Relaxed structures: MgHg5Se6

In MgHg5Se6, every Se atom was replaced by S or Te. Each began in the structure of MgHg5Se6, and the atoms and the lattice relaxed within its symmetry.

MgHg5S6 (R32), unstable to distortion according to a learned potential, relaxed in PBEsol (GPAW):
{"group": "R32", "cell": {"a": 7.456, "c": 18.413}, "sites": [["Hg", "6c", 0, 0, 0.3439], ["Hg", "9e", 0, 0.6594, 0.5], ["Mg", "3a", 0, 0, 0], ["S", "3b", 0, 0, 0.5], ["S", "6c", 0, 0, 0.1423], ["S", "9d", 0, 0.6648, 0]]}

MgHg5Te6 (R32), unstable to distortion according to a learned potential, relaxed in r2SCAN (VASP):
{"group": "R32", "cell": {"a": 8.309, "c": 21.554}, "sites": [["Hg", "6c", 0, 0, 0.3514], ["Hg", "9e", 0, 0.6584, 0.5], ["Mg", "3a", 0, 0, 0], ["Te", "3b", 0, 0, 0.5], ["Te", "6c", 0, 0, 0.1405], ["Te", "9d", 0, 0.661, 0]]}

MgHg5Te6 (R32), unstable to distortion according to a learned potential, relaxed in PBEsol (GPAW):
{"group": "R32", "cell": {"a": 8.295, "c": 20.695}, "sites": [["Hg", "6c", 0, 0, 0.1482], ["Hg", "9d", 0, 0.659, 0], ["Mg", "3b", 0, 0, 0.5], ["Te", "3a", 0, 0, 0], ["Te", "6c", 0, 0, 0.3579], ["Te", "9e", 0, 0.659, 0.5]]}

MgHg5S6 (R32), held on the lattice of MgHg5Se6, relaxed in r2SCAN (VASP):
{"group": "R32", "cell": {"a": 7.808, "c": 19.744}, "sites": [["Hg", "6c", 0, 0, 0.3449], ["Hg", "9e", 0, 0.6591, 0.5], ["Mg", "3a", 0, 0, 0], ["S", "3b", 0, 0, 0.5], ["S", "6c", 0, 0, 0.1402], ["S", "9d", 0, 0.6631, 0]]}

MgHg5S6 (R32), held on the lattice of MgHg5Se6, relaxed in PBEsol (GPAW):
{"group": "R32", "cell": {"a": 7.823, "c": 19.049}, "sites": [["Hg", "6c", 0, 0, 0.3477], ["Hg", "9e", 0, 0.6576, 0.5], ["Mg", "3a", 0, 0, 0], ["S", "3b", 0, 0, 0.5], ["S", "6c", 0, 0, 0.1409], ["S", "9d", 0, 0.6594, 0]]}
